Relaxed structures: BeSiCTe

In a sheet of BeSiCTe, every Te atom was replaced by S or Se. Each began in the structure of BeSiCTe, and the atoms and the in-plane lattice relaxed within its symmetry.

A sheet of BeSiCTe, relaxed in PBE (Quantum ESPRESSO):
4
Lattice="3.5011 0 0 -1.7506 3.032 0 0 0 16.4688" pbc="T T F"
Te 0 2.021 6.519
Si 0 0 8.122
C 0 0 9.879
Be 1.751 1.011 9.964

A sheet of BeSiCS, relaxed in PBE (Quantum ESPRESSO):
4
Lattice="3.2369 0 0 -1.6184 2.8032 0 0 0 16.2247" pbc="T T F"
S 0 1.869 6.604
Si 0 0 7.896
C 0 0 9.624
Be 1.618 0.934 9.758

A sheet of BeSiCSe, relaxed in PBE (Quantum ESPRESSO):
4
Lattice="3.3347 0 0 -1.6673 2.8879 0 0 0 16.3088" pbc="T T F"
Se 0 1.925 6.559
Si 0 0 7.979
C 0 0 9.717
Be 1.667 0.963 9.832

A sheet of BeSiCSe, held on the lattice of BeSiCTe, relaxed in PBE (Quantum ESPRESSO):
4
Lattice="3.5012 0 0 -1.7506 3.0322 0 0 0 16.4688" pbc="T T F"
Se 0 2.021 6.692
Si 0 0 8.066
C 0 0 9.81
Be 1.751 1.011 9.916
